Relaxed structures: Fe2Pt5Pd5

One point defect at a time was put into Fe2Pt5Pd5: Pt-on-Pd antisite (next to 2 Fe, 5 Pd and 5 Pt); Pd vacancy (next to 2 Fe, 4 Pd and 6 Pt); Fe-on-Pt antisite (next to 2 Fe, 7 Pd and 3 Pt). The perfect cell has 36 atoms. Its lattice was held, and the atoms relaxed.

A neutral Pt-on-Pd antisite (next to 2 Fe, 5 Pd and 5 Pt) in Fe2Pt5Pd5 (C2/m), 36-atom cell, spin-polarized, relaxed in r2SCAN:
36
Lattice="-5.8212 -5.8068 0.0058 -5.8212 5.8068 0.0058 3.8667 0 -7.8396" pbc="T T T"
Pt -5.82 -1.936 -7.821
Pd -1.955 -1.937 -7.829
Pt -3.911 0 -7.831
Pt -0.003 0 -7.834
Pt -5.82 1.936 -7.821
Pd -1.955 1.937 -7.829
Pt -2.015 -3.873 -5.869
Fe -3.889 -1.936 -5.909
Pd 0.04 -1.932 -5.855
Pt -2.015 0 -5.868
Fe 1.937 0 -5.91
Fe -3.889 1.936 -5.909
Pd 0.04 1.932 -5.855
Pt -2.015 3.873 -5.869
Pd -5.781 0 -5.844
Pt -3.892 -3.863 -3.914
Pd -5.796 -1.936 -3.91
Pd -1.977 -1.929 -3.918
Pt -7.814 0 -3.911
Pt -3.884 0 -3.912
Pd 0.024 0 -3.915
Pd -5.796 1.936 -3.91
Pd -1.977 1.929 -3.918
Pt -3.892 3.863 -3.914
Pt -5.758 -3.871 -1.96
Pd -7.814 -1.939 -1.974
Pt -5.766 0 -1.961
Pd -1.993 0 -1.98
Pd -7.814 1.939 -1.974
Pt -5.758 3.871 -1.96
Fe -3.889 -1.934 -1.919
Fe -9.698 0 -1.919
Fe -3.889 1.934 -1.919
Pt -1.954 -1.936 -0.009
Pd 0.001 0 -0.007
Pt -1.954 1.936 -0.009

A neutral Pt-on-Pd antisite (next to 2 Fe, 5 Pd and 5 Pt) in Fe2Pt5Pd5 (C2/m), 36-atom cell, spin-polarized, relaxed in PBEsol:
36
Lattice="-5.7805 -5.7644 0.0006 -5.7805 5.7644 0.0006 3.8328 0 -7.7468" pbc="T T T"
Pt -5.788 -1.922 -7.744
Pd -1.948 -1.924 -7.742
Pt -3.888 0 -7.741
Pt -5.788 1.922 -7.744
Pd -1.948 1.924 -7.742
Pt -2.004 -3.845 -5.804
Fe -3.87 -1.921 -5.843
Pd 0.034 -1.919 -5.79
Pd -5.745 0 -5.786
Pt -2.002 0 -5.804
Fe 1.911 0 -5.84
Fe -3.87 1.921 -5.843
Pd 0.034 1.919 -5.79
Pt -2.004 3.845 -5.804
Pt -3.868 -3.839 -3.872
Pd -5.756 -1.922 -3.867
Pd -1.968 -1.918 -3.879
Pt -7.756 0 -3.879
Pt -3.86 0 -3.872
Pd 0.018 0 -3.867
Pd -5.756 1.922 -3.867
Pd -1.968 1.918 -3.879
Pt -3.868 3.839 -3.872
Pd -7.759 -1.923 -1.957
Pd -1.981 0 -1.958
Pd -7.759 1.923 -1.957
Pt -5.725 -3.844 -1.941
Fe -3.86 -1.92 -1.903
Fe -9.632 0 -1.907
Pt -5.727 0 -1.941
Fe -3.86 1.92 -1.903
Pt -5.725 3.844 -1.941
Pt -1.94 -1.922 -0.005
Pt -3.843 0 -0.002
Pd 0 0 -0.004
Pt -1.94 1.922 -0.005

A neutral Pd vacancy (next to 2 Fe, 4 Pd and 6 Pt) in Fe2Pt5Pd5 (C2/m), 36-atom cell, spin-polarized, relaxed in r2SCAN:
35
Lattice="-5.8212 -5.8068 0.0058 -5.8212 5.8068 0.0058 3.8667 0 -7.8396" pbc="T T T"
Pt -5.825 -1.894 -7.77
Pd -7.766 0 -7.805
Pt -3.943 0 -7.769
Pt 0.001 0 -7.829
Pt -5.825 1.894 -7.77
Pt -2.003 -3.884 -5.87
Fe -3.903 -1.911 -5.903
Pd 0.037 -1.939 -5.855
Pt -2.011 0 -5.87
Fe 1.949 0 -5.913
Fe -3.903 1.911 -5.903
Pd 0.037 1.939 -5.855
Pt -2.003 3.884 -5.87
Pd -5.799 -1.901 -3.967
Pt -3.915 0 -3.993
Pd -5.799 1.901 -3.967
Pt -3.888 -3.866 -3.909
Pd -1.982 -1.94 -3.914
Pd -7.777 0 -3.942
Pd 0.026 0 -3.913
Pd -1.982 1.94 -3.914
Pt -3.888 3.866 -3.909
Pt -5.759 -3.873 -1.953
Pd -7.806 -1.906 -1.966
Pt -5.728 0 -1.996
Pd -2.005 0 -1.986
Pd -7.806 1.906 -1.966
Pt -5.759 3.873 -1.953
Fe -3.889 -1.961 -1.915
Fe -9.704 0 -1.894
Fe -3.889 1.961 -1.915
Pd -5.82 -1.933 0.002
Pt -1.96 -1.945 -0.01
Pd -5.82 1.933 0.002
Pt -1.96 1.945 -0.01

A neutral Pd vacancy (next to 2 Fe, 4 Pd and 6 Pt) in Fe2Pt5Pd5 (C2/m), 36-atom cell, spin-polarized, relaxed in PBEsol:
35
Lattice="-5.7805 -5.7644 0.0006 -5.7805 5.7644 0.0006 3.8328 0 -7.7468" pbc="T T T"
Pt -5.791 -1.883 -7.698
Pd -7.711 0 -7.722
Pt -3.928 0 -7.679
Pt -5.791 1.883 -7.698
Pt -1.991 -3.856 -5.806
Fe -3.88 -1.905 -5.836
Pd 0.032 -1.924 -5.79
Pt -2.002 0 -5.806
Fe 1.924 0 -5.841
Fe -3.88 1.905 -5.836
Pd 0.032 1.924 -5.79
Pt -1.991 3.856 -5.806
Pt -3.864 -3.836 -3.87
Pd -5.761 -1.886 -3.922
Pd -1.969 -1.924 -3.875
Pd -7.726 0 -3.91
Pt -3.889 0 -3.938
Pd 0.025 0 -3.864
Pd -5.761 1.886 -3.922
Pd -1.969 1.924 -3.875
Pt -3.864 3.836 -3.87
Pt -5.705 0 -1.971
Pd -1.986 0 -1.962
Pt -5.724 -3.841 -1.936
Pd -7.755 -1.896 -1.95
Fe -3.863 -1.938 -1.903
Fe -9.636 0 -1.885
Pd -7.755 1.896 -1.95
Fe -3.863 1.938 -1.903
Pt -5.724 3.841 -1.936
Pd -5.782 -1.918 0
Pt -1.943 -1.927 -0.005
Pt -3.841 0 -0.002
Pd -5.782 1.918 0
Pt -1.943 1.927 -0.005

A neutral Fe-on-Pt antisite (next to 2 Fe, 7 Pd and 3 Pt) in Fe2Pt5Pd5 (C2/m), 36-atom cell, spin-polarized, relaxed in r2SCAN:
36
Lattice="-5.8212 -5.8068 0.0058 -5.8212 5.8068 0.0058 3.8667 0 -7.8396" pbc="T T T"
Pt -5.813 -1.939 -7.805
Pd -7.755 0 -7.812
Pt -5.813 1.939 -7.805
Pt -2.001 -3.877 -5.861
Fe -3.881 -1.953 -5.908
Pd 0.026 -1.896 -5.878
Pt -2.055 0 -5.881
Fe 1.948 0 -5.919
Pd 0.026 1.896 -5.878
Fe -3.881 1.953 -5.908
Pt -2.001 3.877 -5.861
Pd -5.738 0 -5.806
Pt -3.89 -3.87 -3.925
Pd -5.797 -1.93 -3.868
Pd -1.987 -1.924 -3.923
Pd -7.782 0 -3.89
Pd 0.022 0 -3.923
Pd -5.797 1.93 -3.868
Pd -1.987 1.924 -3.923
Pt -3.89 3.87 -3.925
Pt -3.921 0 -3.772
Pt -5.749 -3.877 -1.956
Pd -7.799 -1.925 -1.974
Fe -5.895 0 -1.966
Pd -1.959 0 -1.969
Pd -7.799 1.925 -1.974
Pt -5.749 3.877 -1.956
Fe -3.857 -1.976 -1.927
Fe -9.704 0 -1.915
Fe -3.857 1.976 -1.927
Pt -3.933 0 -0.126
Pd -5.819 -1.922 -0.038
Pt -1.954 -1.922 -0.002
Pt -7.768 0 -0.031
Pd -5.819 1.922 -0.038
Pt -1.954 1.922 -0.002

A neutral Fe-on-Pt antisite (next to 2 Fe, 7 Pd and 3 Pt) in Fe2Pt5Pd5 (C2/m), 36-atom cell, spin-polarized, relaxed in PBEsol:
36
Lattice="-5.7805 -5.7644 0.0006 -5.7805 5.7644 0.0006 3.8328 0 -7.7468" pbc="T T T"
Pt -5.785 -1.923 -7.734
Pt 1.893 -1.916 -7.745
Pd -7.717 0 -7.734
Pt -5.785 1.923 -7.734
Pt 1.893 1.916 -7.745
Pt -1.993 -3.847 -5.796
Fe -3.863 -1.928 -5.837
Pd 0.024 -1.898 -5.805
Pd -5.724 0 -5.761
Pt -2.024 0 -5.814
Fe 1.92 0 -5.843
Fe -3.863 1.928 -5.837
Pd 0.024 1.898 -5.805
Pt -1.993 3.847 -5.796
Pt -3.866 -3.837 -3.877
Pd -1.973 -1.913 -3.879
Pd -7.738 0 -3.854
Pd 0.026 0 -3.875
Pd -1.973 1.913 -3.879
Pt -3.866 3.837 -3.877
Pd -5.759 -1.909 -3.836
Pt -3.887 0 -3.775
Pd -5.759 1.909 -3.836
Pd -7.744 -1.906 -1.956
Fe -5.812 0 -1.952
Pd -7.744 1.906 -1.956
Pt -5.72 -3.844 -1.939
Fe -3.85 -1.934 -1.918
Fe -9.636 0 -1.905
Pd -1.957 0 -1.949
Fe -3.85 1.934 -1.918
Pt -5.72 3.844 -1.939
Pt -3.889 0 -0.091
Pd -5.775 -1.904 -0.035
Pt -7.709 0 -0.024
Pd -5.775 1.904 -0.035
